Relaxed structures: Ga4Al3In3P4Sb6

Hydrostatic pressure was applied to Ga4Al3In3P4Sb6. The atoms and the lattice relaxed at each pressure.

Ga4Al3In3P4Sb6 (Cm), relaxed in HSE06 (VASP):
{"group": "Cm", "cell": {"a": 34.798, "b": 4.235, "c": 7.332, "beta": 94.0}, "sites": [["Al", "2a", 0.1088, 0.5, 0.2025], ["Al", "2a", 0.3045, 0, 0.1], ["Al", "2a", 0.4979, 0, 0.4954], ["Ga", "2a", 0.1966, 0, 0.3924], ["Ga", "2a", 0.1975, 0.5, 0.9055], ["Ga", "2a", 0.3919, 0.5, 0.2977], ["Ga", "2a", 0.3932, 0, 0.7976], ["In", "2a", 0.107, 0, 0.7008], ["In", "2a", 0.302, 0.5, 0.6025], ["In", "2a", 0.499, 0.5, 0.0049], ["P", "2a", 0.1284, 0, 0.3601], ["P", "2a", 0.1291, 0.5, 0.8909], ["P", "2a", 0.3235, 0.5, 0.2628], ["P", "2a", 0.325, 0, 0.7876], ["Sb", "2a", 0.0259, 0, 0.6639], ["Sb", "2a", 0.0321, 0.5, 0.1907], ["Sb", "2a", 0.2212, 0.5, 0.5742], ["Sb", "2a", 0.227, 0, 0.0746], ["Sb", "2a", 0.419, 0.5, 0.9748], ["Sb", "2a", 0.4203, 0, 0.4711]]}

Ga4Al3In3P4Sb6 (Cm), at 1.5 GPa, relaxed in HSE06 (VASP):
{"group": "Cm", "cell": {"a": 34.524, "b": 4.2, "c": 7.27, "beta": 94.02}, "sites": [["Al", "2a", 0.0022, 0.5, 0.5046], ["Al", "2a", 0.1955, 0.5, 0.8997], ["Al", "2a", 0.3911, 0, 0.7973], ["Ga", "2a", 0.1068, 0.5, 0.2025], ["Ga", "2a", 0.1083, 0, 0.7023], ["Ga", "2a", 0.3025, 0, 0.0944], ["Ga", "2a", 0.3033, 0.5, 0.608], ["In", "2a", 0.001, 0, 0.9951], ["In", "2a", 0.198, 0, 0.3974], ["In", "2a", 0.3928, 0.5, 0.2997], ["P", "2a", 0.1751, 0.5, 0.2122], ["P", "2a", 0.1767, 0, 0.7373], ["P", "2a", 0.371, 0, 0.1092], ["P", "2a", 0.3716, 0.5, 0.6403], ["Sb", "2a", 0.0797, 0.5, 0.5289], ["Sb", "2a", 0.081, 0, 0.0249], ["Sb", "2a", 0.2729, 0.5, 0.9256], ["Sb", "2a", 0.2788, 0, 0.4257], ["Sb", "2a", 0.4677, 0, 0.8087], ["Sb", "2a", 0.474, 0.5, 0.3365]]}

Ga4Al3In3P4Sb6 (Cm), at 1.5 GPa, relaxed in PBEsol (VASP):
{"group": "Cm", "cell": {"a": 34.444, "b": 4.197, "c": 7.239, "beta": 94.19}, "sites": [["Al", "2a", 0.0026, 0.5, 0.5048], ["Al", "2a", 0.1953, 0.5, 0.8992], ["Al", "2a", 0.3906, 0, 0.7971], ["Ga", "2a", 0.1069, 0.5, 0.2022], ["Ga", "2a", 0.1087, 0, 0.7019], ["Ga", "2a", 0.3026, 0, 0.0948], ["Ga", "2a", 0.3032, 0.5, 0.6087], ["In", "2a", 0.0011, 0, 0.9944], ["In", "2a", 0.198, 0, 0.3972], ["In", "2a", 0.3926, 0.5, 0.3005], ["P", "2a", 0.1751, 0.5, 0.2123], ["P", "2a", 0.177, 0, 0.737], ["P", "2a", 0.371, 0, 0.1101], ["P", "2a", 0.3715, 0.5, 0.6407], ["Sb", "2a", 0.08, 0.5, 0.5288], ["Sb", "2a", 0.0811, 0, 0.0241], ["Sb", "2a", 0.2728, 0.5, 0.9263], ["Sb", "2a", 0.2788, 0, 0.4259], ["Sb", "2a", 0.4673, 0, 0.8078], ["Sb", "2a", 0.4739, 0.5, 0.3362]]}

Ga4Al3In3P4Sb6 (Cm), at 1.5 GPa, relaxed in r2SCAN (VASP):
{"group": "Cm", "cell": {"a": 34.565, "b": 4.21, "c": 7.27, "beta": 94.11}, "sites": [["Al", "2a", 0.1091, 0.5, 0.2024], ["Al", "2a", 0.3046, 0, 0.1003], ["Al", "2a", 0.4976, 0, 0.4949], ["Ga", "2a", 0.1968, 0, 0.3913], ["Ga", "2a", 0.1974, 0.5, 0.9052], ["Ga", "2a", 0.3916, 0.5, 0.2989], ["Ga", "2a", 0.3932, 0, 0.799], ["In", "2a", 0.1072, 0, 0.6996], ["In", "2a", 0.302, 0.5, 0.6025], ["In", "2a", 0.499, 0.5, 0.005], ["P", "2a", 0.1286, 0, 0.3586], ["P", "2a", 0.1291, 0.5, 0.8908], ["P", "2a", 0.3233, 0.5, 0.2622], ["P", "2a", 0.325, 0, 0.7884], ["Sb", "2a", 0.0259, 0, 0.6629], ["Sb", "2a", 0.0325, 0.5, 0.1914], ["Sb", "2a", 0.2211, 0.5, 0.574], ["Sb", "2a", 0.2271, 0, 0.0738], ["Sb", "2a", 0.419, 0.5, 0.9765], ["Sb", "2a", 0.4201, 0, 0.4723]]}

Ga4Al3In3P4Sb6 (Cm), at 3 GPa, relaxed in HSE06 (VASP):
{"group": "Cm", "cell": {"a": 34.289, "b": 4.17, "c": 7.215, "beta": 94.04}, "sites": [["Al", "2a", 0.109, 0.5, 0.2029], ["Al", "2a", 0.3046, 0, 0.1004], ["Al", "2a", 0.4976, 0, 0.4954], ["Ga", "2a", 0.1967, 0, 0.3918], ["Ga", "2a", 0.1974, 0.5, 0.9058], ["Ga", "2a", 0.3916, 0.5, 0.298], ["Ga", "2a", 0.3932, 0, 0.7974], ["In", "2a", 0.1072, 0, 0.6998], ["In", "2a", 0.302, 0.5, 0.6023], ["In", "2a", 0.4989, 0.5, 0.0054], ["P", "2a", 0.1283, 0, 0.3594], ["P", "2a", 0.1289, 0.5, 0.8906], ["P", "2a", 0.3231, 0.5, 0.2626], ["P", "2a", 0.3248, 0, 0.7877], ["Sb", "2a", 0.0261, 0, 0.6637], ["Sb", "2a", 0.0325, 0.5, 0.1919], ["Sb", "2a", 0.2212, 0.5, 0.5745], ["Sb", "2a", 0.2273, 0, 0.0742], ["Sb", "2a", 0.419, 0.5, 0.9753], ["Sb", "2a", 0.4203, 0, 0.471]]}

Ga4Al3In3P4Sb6 (Cm), at 3 GPa, relaxed in PBEsol (VASP):
{"group": "Cm", "cell": {"a": 34.209, "b": 4.169, "c": 7.179, "beta": 94.24}, "sites": [["Al", "2a", 0.0027, 0.5, 0.5044], ["Al", "2a", 0.1952, 0.5, 0.8992], ["Al", "2a", 0.3905, 0, 0.7971], ["Ga", "2a", 0.1068, 0.5, 0.2022], ["Ga", "2a", 0.1088, 0, 0.7018], ["Ga", "2a", 0.3027, 0, 0.0947], ["Ga", "2a", 0.3032, 0.5, 0.6091], ["In", "2a", 0.0011, 0, 0.9931], ["In", "2a", 0.198, 0, 0.3972], ["In", "2a", 0.3927, 0.5, 0.3012], ["P", "2a", 0.1751, 0.5, 0.2124], ["P", "2a", 0.1772, 0, 0.7371], ["P", "2a", 0.3711, 0, 0.1107], ["P", "2a", 0.3715, 0.5, 0.6411], ["Sb", "2a", 0.08, 0.5, 0.5292], ["Sb", "2a", 0.081, 0, 0.0239], ["Sb", "2a", 0.2727, 0.5, 0.9269], ["Sb", "2a", 0.2788, 0, 0.4259], ["Sb", "2a", 0.467, 0, 0.807], ["Sb", "2a", 0.4739, 0.5, 0.3358]]}

Ga4Al3In3P4Sb6 (Cm), at 3 GPa, relaxed in r2SCAN (VASP):
{"group": "Cm", "cell": {"a": 34.33, "b": 4.179, "c": 7.215, "beta": 94.14}, "sites": [["Al", "2a", 0.0025, 0.5, 0.5051], ["Al", "2a", 0.1954, 0.5, 0.8996], ["Al", "2a", 0.3908, 0, 0.7971], ["Ga", "2a", 0.1068, 0.5, 0.2017], ["Ga", "2a", 0.1085, 0, 0.7015], ["Ga", "2a", 0.3027, 0, 0.0943], ["Ga", "2a", 0.3032, 0.5, 0.6084], ["In", "2a", 0.001, 0, 0.9948], ["In", "2a", 0.198, 0, 0.3978], ["In", "2a", 0.3927, 0.5, 0.3006], ["P", "2a", 0.1751, 0.5, 0.2118], ["P", "2a", 0.1769, 0, 0.738], ["P", "2a", 0.371, 0, 0.1091], ["P", "2a", 0.3715, 0.5, 0.6414], ["Sb", "2a", 0.0799, 0.5, 0.5283], ["Sb", "2a", 0.081, 0, 0.0238], ["Sb", "2a", 0.2728, 0.5, 0.926], ["Sb", "2a", 0.2789, 0, 0.4255], ["Sb", "2a", 0.4673, 0, 0.808], ["Sb", "2a", 0.474, 0.5, 0.3371]]}

Ga4Al3In3P4Sb6 (Cm), at 6 GPa, relaxed in HSE06 (VASP):
{"group": "Cm", "cell": {"a": 33.902, "b": 4.119, "c": 7.126, "beta": 94.07}, "sites": [["Al", "2a", 0.0026, 0.5, 0.5043], ["Al", "2a", 0.1953, 0.5, 0.8997], ["Al", "2a", 0.3907, 0, 0.7971], ["Ga", "2a", 0.1067, 0.5, 0.2029], ["Ga", "2a", 0.1087, 0, 0.7018], ["Ga", "2a", 0.3028, 0, 0.0938], ["Ga", "2a", 0.3032, 0.5, 0.6088], ["In", "2a", 0.0011, 0, 0.9933], ["In", "2a", 0.198, 0, 0.3978], ["In", "2a", 0.3927, 0.5, 0.3015], ["P", "2a", 0.1752, 0.5, 0.2126], ["P", "2a", 0.1773, 0, 0.7376], ["P", "2a", 0.3714, 0, 0.1101], ["P", "2a", 0.3716, 0.5, 0.6414], ["Sb", "2a", 0.0797, 0.5, 0.5294], ["Sb", "2a", 0.0809, 0, 0.0241], ["Sb", "2a", 0.2725, 0.5, 0.9264], ["Sb", "2a", 0.2788, 0, 0.4251], ["Sb", "2a", 0.4671, 0, 0.8066], ["Sb", "2a", 0.4739, 0.5, 0.3358]]}

Ga4Al3In3P4Sb6 (Cm), at 6 GPa, relaxed in PBEsol (VASP):
{"group": "Cm", "cell": {"a": 33.803, "b": 4.117, "c": 7.077, "beta": 94.33}, "sites": [["Al", "2a", 0.11, 0.5, 0.2022], ["Al", "2a", 0.3049, 0, 0.1007], ["Al", "2a", 0.4971, 0, 0.4967], ["Ga", "2a", 0.197, 0.5, 0.9057], ["Ga", "2a", 0.1971, 0, 0.3903], ["Ga", "2a", 0.3907, 0.5, 0.2979], ["Ga", "2a", 0.3934, 0, 0.7966], ["In", "2a", 0.1072, 0, 0.6965], ["In", "2a", 0.3019, 0.5, 0.6032], ["In", "2a", 0.4989, 0.5, 0.0106], ["P", "2a", 0.1285, 0.5, 0.8875], ["P", "2a", 0.1286, 0, 0.3574], ["P", "2a", 0.3223, 0.5, 0.2627], ["P", "2a", 0.325, 0, 0.7873], ["Sb", "2a", 0.026, 0, 0.6663], ["Sb", "2a", 0.0337, 0.5, 0.196], ["Sb", "2a", 0.2212, 0.5, 0.5747], ["Sb", "2a", 0.2276, 0, 0.0721], ["Sb", "2a", 0.419, 0.5, 0.9762], ["Sb", "2a", 0.42, 0, 0.4693]]}

Ga4Al3In3P4Sb6 (Cm), at 6 GPa, relaxed in r2SCAN (VASP):
{"group": "Cm", "cell": {"a": 33.937, "b": 4.127, "c": 7.12, "beta": 94.17}, "sites": [["Al", "2a", 0.0027, 0.5, 0.5041], ["Al", "2a", 0.1952, 0.5, 0.899], ["Al", "2a", 0.3905, 0, 0.7972], ["Ga", "2a", 0.1068, 0.5, 0.2025], ["Ga", "2a", 0.1089, 0, 0.7014], ["Ga", "2a", 0.3028, 0, 0.0951], ["Ga", "2a", 0.3032, 0.5, 0.61], ["In", "2a", 0.0012, 0, 0.9922], ["In", "2a", 0.198, 0, 0.3974], ["In", "2a", 0.3927, 0.5, 0.3017], ["P", "2a", 0.1751, 0.5, 0.2116], ["P", "2a", 0.1773, 0, 0.7378], ["P", "2a", 0.3712, 0, 0.1099], ["P", "2a", 0.3715, 0.5, 0.6422], ["Sb", "2a", 0.0798, 0.5, 0.529], ["Sb", "2a", 0.0811, 0, 0.0237], ["Sb", "2a", 0.2725, 0.5, 0.9275], ["Sb", "2a", 0.2788, 0, 0.4263], ["Sb", "2a", 0.4668, 0, 0.8058], ["Sb", "2a", 0.474, 0.5, 0.3354]]}
